Crystal record: HfZrSiPd (Pm)

HfZrSiPd was modelled from HfTiSiGe (Pm; itself made from TiSi by substitution) by replacing Ti by Zr, then replacing Ge by Pd.

VASP relaxed the cell in r2SCAN, with PBE PAW potentials (Si, Zr_sv, Pd, Hf_pv), a 500 eV cutoff, Gaussian smearing of 0.1 eV. A copy was also relaxed with PBEsol (VASP) and the machine-learned potential PET-MAD-S 1.6.

Computing times, on virtual CPUs of a shared Intel Xeon server
Method | k-points | One run
r2SCAN (VASP) | 8×10×6 | 4.4 min on 4 CPUs
PBEsol (VASP) | 8×10×6 | 4 min on 2 CPUs
r2SCAN+rVV10 (VASP) | 8×10×6 | 10 min on 2 CPUs
PET-MAD-S 1.6 | n/a | under 1 s on 1 CPU
One run is the wall time to compute the 8-atom cell from scratch, at fixed geometry with those k-points, plus any analysis of its bands, orbitals and charges, which differs between methods.

The density of states is a broadened average over interpolated bands, and can be 20% or more from the value at the Fermi level itself.

The crystal is monoclinic (Pm). Its primitive cell in extended XYZ format, in Å:
8
Lattice="0 5.2395 0.0893 3.884 0 0 0 2.4709 -7.1388" pbc="T T T"
Si 0 4.804 -5.533
Si 1.942 6.231 -5.009
Zr 1.942 2.364 -0.376
Zr 0 2.283 -6.573
Pd 0 3.417 -2.061
Pd 1.942 5.145 -1.459
Hf 0 6.207 -3.057
Hf 1.942 3.504 -4.077

At 0 K, PET-MAD-S 1.6 finds no imaginary vibration in a supercell of 32 atoms.

Property | r2SCAN | PBEsol | PET-MAD-S 1.6
Formation energy (eV/atom) | −0.694 | −0.709 | −0.712
Volume per atom (Å³) | 18.27 | 17.90 | 18.24
Bulk modulus (GPa) | n/a | n/a | 142
Density of states at E_F (states/eV per atom) | 0.68 | 0.71 | n/a

It has no band gap in r2SCAN, and the states at the Fermi level are mainly Zr d and Hf d.